Monoclinic Tl2RhCl2Br4 from first principles

Tl2RhCl2Br4 was built from Tl2RuCl2Br4 (C2/m) by replacing Ru by Rh.

VASP relaxed the cell in r2SCAN, with PBE PAW potentials (Cl, Br, Rh_pv, Tl_d), a 450 eV cutoff, Gaussian smearing of 0.1 eV. That geometry also served for N12 (VASP). A copy was also relaxed with PBEsol (VASP) and the machine-learned potential MACE-MPA-0.

Computing times, on virtual CPUs of a shared Intel Xeon server
Method | k-points | One run
r2SCAN (VASP) | 6×6×6 | not given
r2SCAN (GPAW) | 6×6×6 | 8.2 min on 8 CPUs
PBEsol (VASP) | 6×6×6 | not given
N12 (VASP) | 6×6×6 | not given
MACE-MPA-0 | n/a | under 1 s on 1 CPU
PBEsol+DMFT (w2dynamics) | 6×6×6 | not given
One run is the wall time to compute the 9-atom cell from scratch, at fixed geometry with those k-points, plus any analysis of its bands, orbitals and charges, which differs between methods. DMFT's k-points and times are for primitive cells, which can have fewer atoms, and one run covers its bands and all the iterations of its loop.

A machine-learned potential finds that this structure, once disturbed, distorts and gains at least 16 meV per atom. The formation energy's elemental references include the Br2 molecule. N12 is a nonseparable gradient functional of the Minnesota family, fitted to molecules and solids. The density of states is a broadened average over interpolated bands, and can be 20% or more from the value at the Fermi level itself.

data_Tl2RhCl2Br4
_symmetry_space_group_name_H-M 'C2/m'
_symmetry_Int_Tables_number 12
_cell_length_a 11.763
_cell_length_b 7.21
_cell_length_c 7.417
_cell_angle_alpha 90
_cell_angle_beta 127.08
_cell_angle_gamma 90
loop_
_atom_site_label
_atom_site_fract_x
_atom_site_fract_y
_atom_site_fract_z
Cl1 0.2433 0 0.2939
Br1 0.466 0.2587 0.2003
Rh1 0 0 0
Tl1 0.2489 0 0.7185

Method | Formation energy (eV/atom) | Volume per atom (Å³) | Density of states at E_F (states/eV per atom)
r2SCAN | −0.865 | 27.88 | 0.80
PBEsol | −0.740 | 26.26 | 0.70
MACE-MPA-0 | −0.798 | 31.80 | n/a
N12 | n/a | n/a | 0.87

It has no band gap in r2SCAN, and the states at the Fermi level are mainly Rh d and Br p. The hybrid HSE06 in the program VASP has no result, as it failed a test of convergence. Dynamical mean-field theory (PBEsol+DMFT in w2dynamics; U = 4.5 eV and J = 0.67 eV on Rh d; a static U of 3 eV on Br p and 4 eV on Cl p) describes the paramagnet at 600 K. Such results depend on U and J, and some true Mott insulators stay metals. The paramagnet is a Fermi liquid. It has a mass enhancement of 1.1 and no large unscreened d moment.

At 0 K, MACE-MPA-0 finds a vibration that is very soft or unstable.